Orthorhombic WPtS2Se2 from first principles

This crystal was built from SnPtS2Se2 (Imm2; itself made from SnS2 by substitution) by replacing Sn by W.

How was it computed?
The geometry is from PBE (our DFT code, 420 eV cutoff) under symmetry constraints. Single-point runs followed with r2SCAN (VASP). Values from the machine-learned potential MACE-MPA-0 follow a separate relaxation.

Computing times, on virtual CPUs of a shared Intel Xeon (Granite Rapids) server
Method | k-points | One run
PBE (our DFT code) | 5×5×5 | 3.5 min on 1 CPU
r2SCAN (VASP) | 5×5×5 | not given
HSE06 (our DFT code) | 3×3×3 | 5.8 min on 2 CPUs
MACE-MPA-0 | n/a | under 1 s on 1 CPU
One run is the wall time to compute the 12-atom cell from scratch, at fixed geometry with those k-points, plus any analysis of its bands, orbitals and charges, which differs between methods.

A machine-learned potential finds that this structure, once disturbed, distorts and gains at least 15 meV per atom. The density of states is a broadened average over interpolated bands, and can be 20% or more from the value at the Fermi level itself. The formation energy's elemental references include the S8 molecule.

Where are the atoms?
Orthorhombic, Imm2 (No. 44), with a = 6.827 Å, b = 7.516 Å, c = 10.362 Å
S 4c (0.237, 0, 0.3864), 4d (0, 0.248, 0.1394)
Se 4d (0, 0.230, 0.6241), 4c (0.259, 0, 0.8634)
W 4c (0.298, 0, 0.6088)
Pt 4d (0, 0.242, 0.3780)

What does the calculation predict?
Property | Method and value
Formation energy (eV/atom) | PBE gives −0.321, MACE-MPA-0 gives −0.375
Volume per atom (Å³) | PBE gives 22.15, MACE-MPA-0 gives 21.87
Density of states within 0.4 eV of E_F (states/eV per atom) | PBE gives 0.49, r2SCAN gives 0.44

It has no band gap in PBE, and the states at the Fermi level are mainly W d and Se p.

What is known of its stability?
At 0 K, MACE-MPA-0 finds a vibration that is very soft or unstable.